Relaxed structures: Ta2CN

In Ta2CN, every N atom was replaced by B or O. Each began in the structure of Ta2CN, and the atoms and the lattice relaxed within its symmetry.

Ta2CN (P3m1), relaxed in AM05 (VASP):
{"group": "P3m1", "cell": {"a": 3.227, "c": 5.876}, "sites": [["C", "1a", 0, 0, 0.8668], ["N", "1c", "2/3", "1/3", 0.3632], ["Ta", "1a", 0, 0, 0.5212], ["Ta", "1c", "2/3", "1/3", 0.0187]]}

Ta2CN (P3m1), relaxed in MS1 (VASP):
{"group": "P3m1", "cell": {"a": 3.238, "c": 5.908}, "sites": [["C", "1a", 0, 0, 0.867], ["N", "1c", "2/3", "1/3", 0.3621], ["Ta", "1a", 0, 0, 0.5225], ["Ta", "1c", "2/3", "1/3", 0.0184]]}

Ta2CN (P3m1), relaxed in HSE06 (our DFT code):
{"group": "P3m1", "cell": {"a": 3.243, "c": 5.878}, "sites": [["C", "1a", 0, 0, 0.8676], ["N", "1c", "2/3", "1/3", 0.3632], ["Ta", "1a", 0, 0, 0.5213], ["Ta", "1c", "2/3", "1/3", 0.0178]]}

Ta2CN (P3m1), relaxed in HSE03 (our DFT code):
{"group": "P3m1", "cell": {"a": 3.247, "c": 5.872}, "sites": [["C", "1a", 0, 0, 0.8677], ["N", "1c", "2/3", "1/3", 0.3636], ["Ta", "1a", 0, 0, 0.521], ["Ta", "1c", "2/3", "1/3", 0.0176]]}

Ta2CN (P3m1), relaxed in LDA (SIESTA):
{"group": "P3m1", "cell": {"a": 3.205, "c": 5.843}, "sites": [["C", "1a", 0, 0, 0.8667], ["N", "1c", "2/3", "1/3", 0.363], ["Ta", "1a", 0, 0, 0.5212], ["Ta", "1c", "2/3", "1/3", 0.0191]]}

Ta2CB (P-6m2), relaxed in PBEsol (our DFT code):
{"group": "P-6m2", "cell": {"a": 3.746, "c": 4.434}, "sites": [["B", "1c", "1/3", "2/3", 0], ["C", "1f", "2/3", "1/3", 0.5], ["Ta", "1d", "1/3", "2/3", 0.5], ["Ta", "1e", "2/3", "1/3", 0]]}

Ta2CB (P-6m2), relaxed in AM05 (VASP):
{"group": "P-6m2", "cell": {"a": 3.744, "c": 4.429}, "sites": [["B", "1c", "1/3", "2/3", 0], ["C", "1f", "2/3", "1/3", 0.5], ["Ta", "1d", "1/3", "2/3", 0.5], ["Ta", "1e", "2/3", "1/3", 0]]}

Ta2CB (P-6m2), relaxed in MS1 (VASP):
{"group": "P-6m2", "cell": {"a": 3.756, "c": 4.442}, "sites": [["B", "1c", "1/3", "2/3", 0], ["C", "1f", "2/3", "1/3", 0.5], ["Ta", "1d", "1/3", "2/3", 0.5], ["Ta", "1e", "2/3", "1/3", 0]]}

Ta2CB (P-6m2), relaxed in r2SCAN+D3(BJ) (our DFT code):
{"group": "P-6m2", "cell": {"a": 3.75, "c": 4.444}, "sites": [["B", "1c", "1/3", "2/3", 0], ["C", "1f", "2/3", "1/3", 0.5], ["Ta", "1d", "1/3", "2/3", 0.5], ["Ta", "1e", "2/3", "1/3", 0]]}

Ta2CB (P-6m2), relaxed in HSE06 (our DFT code):
{"group": "P-6m2", "cell": {"a": 3.755, "c": 4.445}, "sites": [["B", "1c", "1/3", "2/3", 0], ["C", "1f", "2/3", "1/3", 0.5], ["Ta", "1d", "1/3", "2/3", 0.5], ["Ta", "1e", "2/3", "1/3", 0]]}

Ta2CB (P-6m2), relaxed in HSE03 (our DFT code):
{"group": "P-6m2", "cell": {"a": 3.758, "c": 4.447}, "sites": [["B", "1c", "1/3", "2/3", 0], ["C", "1f", "2/3", "1/3", 0.5], ["Ta", "1d", "1/3", "2/3", 0.5], ["Ta", "1e", "2/3", "1/3", 0]]}

Ta2CB (P-6m2), relaxed in LDA (SIESTA):
{"group": "P-6m2", "cell": {"a": 3.717, "c": 4.405}, "sites": [["B", "1c", "1/3", "2/3", 0], ["C", "1f", "2/3", "1/3", 0.5], ["Ta", "1d", "1/3", "2/3", 0.5], ["Ta", "1e", "2/3", "1/3", 0]]}

Ta2CO (P3m1), relaxed in PBEsol (our DFT code):
{"group": "P3m1", "cell": {"a": 3.194, "c": 6.052}, "sites": [["C", "1a", 0, 0, 0.8768], ["O", "1c", "2/3", "1/3", 0.3407], ["Ta", "1a", 0, 0, 0.5459], ["Ta", "1c", "2/3", "1/3", 0.0066]]}

Ta2CO (P3m1), relaxed in AM05 (VASP):
{"group": "P3m1", "cell": {"a": 3.192, "c": 6.053}, "sites": [["C", "1a", 0, 0, 0.8768], ["O", "1c", "2/3", "1/3", 0.3406], ["Ta", "1a", 0, 0, 0.5464], ["Ta", "1c", "2/3", "1/3", 0.0062]]}

Ta2CO (P3m1), relaxed in MS1 (VASP):
{"group": "P3m1", "cell": {"a": 3.21, "c": 6.078}, "sites": [["C", "1a", 0, 0, 0.8789], ["O", "1c", "2/3", "1/3", 0.3379], ["Ta", "1a", 0, 0, 0.5488], ["Ta", "1c", "2/3", "1/3", 0.0044]]}

Ta2CO (P3m1), relaxed in r2SCAN+D3(BJ) (our DFT code):
{"group": "P3m1", "cell": {"a": 3.204, "c": 6.057}, "sites": [["C", "1a", 0, 0, 0.8792], ["O", "1c", "2/3", "1/3", 0.338], ["Ta", "1a", 0, 0, 0.5479], ["Ta", "1c", "2/3", "1/3", 0.0049]]}

Ta2CO (P3m1), relaxed in HSE06 (our DFT code):
{"group": "P3m1", "cell": {"a": 3.213, "c": 6.044}, "sites": [["C", "1a", 0, 0, 0.8801], ["O", "1c", "2/3", "1/3", 0.3378], ["Ta", "1a", 0, 0, 0.5483], ["Ta", "1c", "2/3", "1/3", 0.0038]]}

Ta2CO (P3m1), relaxed in HSE03 (our DFT code):
{"group": "P3m1", "cell": {"a": 3.215, "c": 6.046}, "sites": [["C", "1a", 0, 0, 0.88], ["O", "1c", "2/3", "1/3", 0.3381], ["Ta", "1a", 0, 0, 0.5481], ["Ta", "1c", "2/3", "1/3", 0.0038]]}

Ta2CO (P3m1), relaxed in LDA (SIESTA):
{"group": "P3m1", "cell": {"a": 3.166, "c": 6.016}, "sites": [["C", "1a", 0, 0, 0.8756], ["O", "1c", "2/3", "1/3", 0.3415], ["Ta", "1a", 0, 0, 0.5446], ["Ta", "1c", "2/3", "1/3", 0.0082]]}

Ta2CO (P3m1), held on the lattice of Ta2CN, relaxed in r2SCAN (our DFT code):
{"group": "P3m1", "cell": {"a": 3.251, "c": 5.887}, "sites": [["C", "1a", 0, 0, 0.8845], ["O", "1c", "2/3", "1/3", 0.3389], ["Ta", "1a", 0, 0, 0.5468], ["Ta", "1c", "2/3", "1/3", 0.9998]]}

Ta2CO (P3m1), held on the lattice of Ta2CN, relaxed in PBEsol (our DFT code):
{"group": "P3m1", "cell": {"a": 3.231, "c": 5.873}, "sites": [["C", "1a", 0, 0, 0.8813], ["O", "1c", "2/3", "1/3", 0.342], ["Ta", "1a", 0, 0, 0.5444], ["Ta", "1c", "2/3", "1/3", 0.0023]]}

Ta2CO (P3m1), held on the lattice of Ta2CN, relaxed in AM05 (VASP):
{"group": "P3m1", "cell": {"a": 3.227, "c": 5.876}, "sites": [["C", "1a", 0, 0, 0.8812], ["O", "1c", "2/3", "1/3", 0.3419], ["Ta", "1a", 0, 0, 0.5449], ["Ta", "1c", "2/3", "1/3", 0.002]]}

Ta2CO (P3m1), held on the lattice of Ta2CN, relaxed in MS1 (VASP):
{"group": "P3m1", "cell": {"a": 3.238, "c": 5.908}, "sites": [["C", "1a", 0, 0, 0.883], ["O", "1c", "2/3", "1/3", 0.3392], ["Ta", "1a", 0, 0, 0.5475], ["Ta", "1c", "2/3", "1/3", 0.0003]]}

Ta2CO (P3m1), held on the lattice of Ta2CN, relaxed in r2SCAN+D3(BJ) (our DFT code):
{"group": "P3m1", "cell": {"a": 3.239, "c": 5.878}, "sites": [["C", "1a", 0, 0, 0.884], ["O", "1c", "2/3", "1/3", 0.3393], ["Ta", "1a", 0, 0, 0.5465], ["Ta", "1c", "2/3", "1/3", 0.0003]]}

Ta2CO (P3m1), held on the lattice of Ta2CN, relaxed in HSE06 (our DFT code):
{"group": "P3m1", "cell": {"a": 3.243, "c": 5.878}, "sites": [["C", "1a", 0, 0, 0.8845], ["O", "1c", "2/3", "1/3", 0.339], ["Ta", "1a", 0, 0, 0.5469], ["Ta", "1c", "2/3", "1/3", 0.9997]]}

Ta2CO (P3m1), held on the lattice of Ta2CN, relaxed in HSE03 (our DFT code):
{"group": "P3m1", "cell": {"a": 3.247, "c": 5.873}, "sites": [["C", "1a", 0, 0, 0.8845], ["O", "1c", "2/3", "1/3", 0.3392], ["Ta", "1a", 0, 0, 0.5467], ["Ta", "1c", "2/3", "1/3", 0.9996]]}

Ta2CO (P3m1), held on the lattice of Ta2CN, relaxed in LDA (SIESTA):
{"group": "P3m1", "cell": {"a": 3.205, "c": 5.843}, "sites": [["C", "1a", 0, 0, 0.8802], ["O", "1c", "2/3", "1/3", 0.3429], ["Ta", "1a", 0, 0, 0.5432], ["Ta", "1c", "2/3", "1/3", 0.0038]]}
